Relaxed structures: W3SnSe5Te3

A uniaxial stress strained W3SnSe5Te3 along [010]. Positive strain is tensile. Indices refer to the conventional cell of the ordered crystal (Pm). The atoms and the rest of the lattice relaxed, so that the only stress is the imposed one.

W3SnSe5Te3 (Pm), relaxed in PBE+D3(BJ) (GPAW):
{"group": "Pm", "cell": {"a": 6.257, "b": 3.441, "c": 12.896, "beta": 90.01}, "sites": [["Se", "1a", 0.3337, 0, 0.122], ["Se", "1a", 0.6903, 0, 0.8793], ["Se", "1a", 0.6925, 0, 0.6217], ["Se", "1b", 0.1329, 0.5, 0.6197], ["Se", "1b", 0.1362, 0.5, 0.8809], ["Sn", "1a", 0.3457, 0, 0.7498], ["Te", "1a", 0.3337, 0, 0.3908], ["Te", "1b", 0.8355, 0.5, 0.3837], ["Te", "1b", 0.8359, 0.5, 0.1085], ["W", "1a", 0.6549, 0, 0.2461], ["W", "1b", 0.1737, 0.5, 0.2465], ["W", "1b", 0.835, 0.5, 0.751]]}

W3SnSe5Te3 (Pm), -1.5% uniaxial strain along [010], relaxed in PBE+D3(BJ) (GPAW):
{"group": "Pm", "cell": {"a": 6.275, "b": 3.389, "c": 12.943, "beta": 90.02}, "sites": [["Se", "1a", 0.3355, 0, 0.8784], ["Se", "1a", 0.6875, 0, 0.1204], ["Se", "1a", 0.6904, 0, 0.3783], ["Se", "1b", 0.1314, 0.5, 0.3802], ["Se", "1b", 0.1349, 0.5, 0.1192], ["Sn", "1a", 0.3462, 0, 0.2504], ["Te", "1a", 0.3353, 0, 0.6091], ["Te", "1b", 0.837, 0.5, 0.6163], ["Te", "1b", 0.8379, 0.5, 0.8916], ["W", "1a", 0.655, 0, 0.7539], ["W", "1b", 0.1744, 0.5, 0.7535], ["W", "1b", 0.8346, 0.5, 0.2487]]}

W3SnSe5Te3 (Pm), -3% uniaxial strain along [010], relaxed in PBE+D3(BJ) (GPAW):
{"group": "Pm", "cell": {"a": 6.29, "b": 3.338, "c": 12.987, "beta": 90.04}, "sites": [["Se", "1a", 0.3371, 0, 0.8787], ["Se", "1a", 0.6847, 0, 0.1202], ["Se", "1a", 0.6883, 0, 0.3783], ["Se", "1b", 0.1302, 0.5, 0.3802], ["Se", "1b", 0.1339, 0.5, 0.1192], ["Sn", "1a", 0.3459, 0, 0.2505], ["Te", "1a", 0.337, 0, 0.6088], ["Te", "1b", 0.8383, 0.5, 0.6162], ["Te", "1b", 0.8399, 0.5, 0.8919], ["W", "1a", 0.6552, 0, 0.754], ["W", "1b", 0.1749, 0.5, 0.7536], ["W", "1b", 0.8344, 0.5, 0.2485]]}

W3SnSe5Te3 (Pm), -4.5% uniaxial strain along [010], relaxed in PBE+D3(BJ) (GPAW):
{"group": "Pm", "cell": {"a": 6.307, "b": 3.286, "c": 13.032, "beta": 90.05}, "sites": [["Se", "1a", 0.3384, 0, 0.879], ["Se", "1a", 0.6825, 0, 0.1202], ["Se", "1a", 0.6865, 0, 0.3783], ["Se", "1b", 0.1292, 0.5, 0.3802], ["Se", "1b", 0.1328, 0.5, 0.1192], ["Sn", "1a", 0.3464, 0, 0.2505], ["Te", "1a", 0.3387, 0, 0.6084], ["Te", "1b", 0.8394, 0.5, 0.6158], ["Te", "1b", 0.8416, 0.5, 0.8924], ["W", "1a", 0.6551, 0, 0.7539], ["W", "1b", 0.1751, 0.5, 0.7537], ["W", "1b", 0.8343, 0.5, 0.2485]]}

W3SnSe5Te3 (Pm), -4.5% uniaxial strain along [010], other dimensions held, relaxed in PBE+D3(BJ) (GPAW):
{"group": "Pm", "cell": {"a": 6.257, "b": 3.286, "c": 12.896, "beta": 90.01}, "sites": [["Se", "1a", 0.3375, 0, 0.1191], ["Se", "1a", 0.6826, 0, 0.8814], ["Se", "1a", 0.6865, 0, 0.6203], ["Se", "1b", 0.1303, 0.5, 0.6185], ["Se", "1b", 0.1347, 0.5, 0.8825], ["Sn", "1a", 0.3464, 0, 0.7495], ["Te", "1a", 0.3383, 0, 0.3933], ["Te", "1b", 0.8391, 0.5, 0.3856], ["Te", "1b", 0.8407, 0.5, 0.1061], ["W", "1a", 0.6546, 0, 0.246], ["W", "1b", 0.1752, 0.5, 0.2461], ["W", "1b", 0.8339, 0.5, 0.7517]]}
